Relaxed structures: ZnSiO3

The amount of Sn in ZnSiO3 was varied, by putting it in place of one Si atom in cells of 60, 40 and 20 atoms. In each cell the atoms and the lattice relaxed.

ZnSiO3 (Ibam), relaxed in PBEsol:
{"group": "Ibam", "cell": {"a": 9.354, "b": 10.913, "c": 5.488}, "sites": [["O", "8f", 0.2484, 0.5, 0.25], ["O", "8j", 0.1055, 0.1627, 0], ["O", "8j", 0.1057, 0.3352, 0.5], ["Si", "8j", 0.2493, 0.4192, 0.5], ["Zn", "8g", 0, 0.2491, 0.25]]}

Sn substituting for Si in ZnSiO3 (Ibam), 8.33% Sn, relaxed in PBEsol:
60
Lattice="-8.3913 0.001 -4.2436 0.001 -10.959 0.0005 0.4403 5.479 9.5462" pbc="T T T"
O -7.725 -7.398 -3.907
O -7.502 -1.79 -3.794
Sn -6.293 -6.356 -3.182
Si -6.284 -0.893 -3.178
O -5.082 -1.816 -2.57
O -4.802 -7.293 -2.429
O -6.901 -0.017 -1.935
O -3.306 -9.301 -1.672
O -3.304 -3.661 -1.671
O -7.124 -5.566 -1.642
Si -2.111 -10.208 -1.067
Si -2.087 -4.569 -1.056
Zn -4.811 -2.712 -0.858
Zn -4.731 -8.326 -0.815
Si -7.537 0.864 -0.703
Si -7.625 -4.47 -0.572
O -0.899 -9.328 -0.455
O -0.882 -3.642 -0.446
O -6.354 -3.593 -0.062
O -6.335 1.794 -0.108
O -2.719 -0.163 0.105
O -2.706 -5.441 0.19
O -8.146 -0.006 0.547
O -4.539 -7.254 0.789
O -4.579 -1.794 0.853
Zn -0.731 -8.368 1.21
Zn -0.649 -2.69 1.247
Si -3.333 -6.35 1.408
Si -3.358 -0.875 1.404
Zn -6.082 -8.156 1.538
Zn -6.071 -2.712 1.638
O -2.14 -7.292 1.996
O -2.17 -1.768 2.063
O -7.575 -7.247 2.333
O -7.612 -1.812 2.396
O -3.893 0.249 2.449
O -3.946 -5.486 2.661
O -0.369 1.747 2.921
O -0.378 -3.548 2.973
O -5.78 1.932 3.237
O -5.816 -3.732 3.275
Zn -1.837 -8.192 3.686
Zn -1.926 -2.677 3.736
Si -4.54 1.009 3.744
Si -4.592 -4.616 3.893
Zn -7.41 -2.888 3.997
Zn -7.331 2.79 4.041
O -3.4 -3.686 4.508
O -3.375 1.886 4.465
O -5.104 -0.087 4.781
O 0.107 -5.231 4.96
O -5.207 -5.497 5.135
O -1.586 -7.274 5.353
O -1.614 -1.775 5.423
Si -0.417 -6.355 6.01
Si -0.401 -0.871 6.028
Zn -3.02 -2.847 6.219
Zn -3.102 2.767 6.18
O -1.085 -5.643 7.294
O -1.01 0.038 7.254

Sn substituting for Si in ZnSiO3 (Ibam), 12.5% Sn, relaxed in PBEsol:
40
Lattice="5.4416 -5.4913 -0.3222 -5.4452 -5.4946 0.3157 -5.9401 -0.0074 -9.1729" pbc="T T T"
O -8.68 -5.502 -8.945
O -5.396 -7.366 -8.758
O -5.044 -1.827 -8.676
Sn -3.816 -6.392 -8.268
Zn -6.774 -8.426 -7.941
Zn -6.412 -2.93 -7.84
Si -9.306 -6.399 -7.727
O -2.441 -7.422 -7.414
O -8.127 -7.326 -7.097
O 0.964 -5.496 -7.145
O -4.203 -4.978 -6.997
O -0.943 -3.78 -6.552
O -6.261 -3.736 -6.093
Si 0.317 -4.608 -5.931
Zn -2.335 -8.294 -5.707
Zn -2.375 -2.752 -5.731
Si -4.943 -4.546 -5.604
O -3.967 -9.112 -5.034
O -3.851 -3.632 -4.828
O -0.241 -5.489 -4.671
O -5.441 -5.775 -4.647
O -2.127 -7.25 -4.09
O -2.053 -1.724 -4.111
Si -0.901 -6.378 -3.466
Zn -3.694 -8.134 -3.373
Si -6.235 -6.311 -3.319
Zn -3.51 -2.611 -3.204
O 0.286 -7.317 -2.862
O -1.361 -10.563 -2.739
O -5.145 -7.193 -2.493
O -1.531 -5.486 -2.247
O 2.082 -3.64 -2.053
Si 3.329 -4.611 -1.67
O -3.268 -3.623 -1.554
Zn 0.488 -8.36 -1.239
Zn 0.588 -2.717 -1.192
Si -2.094 -4.608 -0.988
O 2.801 -5.921 -0.864
O -0.995 -9.335 -0.459
O -0.82 -3.786 -0.377

Sn substituting for Si in ZnSiO3 (Ibam), 25% Sn, relaxed in PBEsol:
20
Lattice="2.4805 -0.0016 -4.9052 -2.9923 -5.5672 -4.595 -2.9945 5.5663 -4.5924" pbc="T T T"
Si -2.593 0.887 -10.653
O -1.363 -3.792 -10.082
O -1.379 1.803 -10.041
O -3.216 0.002 -9.421
Zn -1.193 -2.881 -8.378
Zn -1.047 2.753 -8.366
Si -3.833 -0.905 -8.2
O -2.631 -1.828 -7.597
O -2.409 3.742 -7.452
O -4.451 -0.001 -6.977
O -0.813 -3.766 -6.676
O -0.792 1.774 -6.711
O 0.62 -0.479 -6.495
Zn -2.357 -2.813 -5.951
Si 0.263 0.951 -5.79
Zn -2.263 2.687 -5.837
O -2.283 -1.828 -4.311
O -0.475 0.765 -4.33
O -2.038 3.739 -4.216
Sn -0.989 -0.817 -3.311

Sn substituting for Si in ZnSiO3 (Ibam), 25% Sn, relaxed in r2SCAN:
20
Lattice="2.4741 -0.0062 -4.8922 -2.9915 -5.555 -4.5916 -2.9977 5.5494 -4.5807" pbc="T T T"
Si -2.599 0.877 -10.635
O -1.375 -3.796 -10.072
O -1.391 1.789 -10.026
O -3.219 -0.003 -9.406
Zn -1.202 -2.882 -8.368
Zn -1.057 2.743 -8.35
Si -3.835 -0.903 -8.188
O -2.64 -1.824 -7.59
O -2.425 3.729 -7.441
O -4.453 -0.005 -6.968
O -0.808 -3.762 -6.666
O -0.787 1.758 -6.696
O 0.607 -0.487 -6.465
Zn -2.354 -2.806 -5.942
Si 0.254 0.941 -5.769
Zn -2.26 2.674 -5.825
O -2.274 -1.822 -4.3
O -0.481 0.76 -4.315
O -2.034 3.73 -4.204
Sn -0.997 -0.812 -3.291
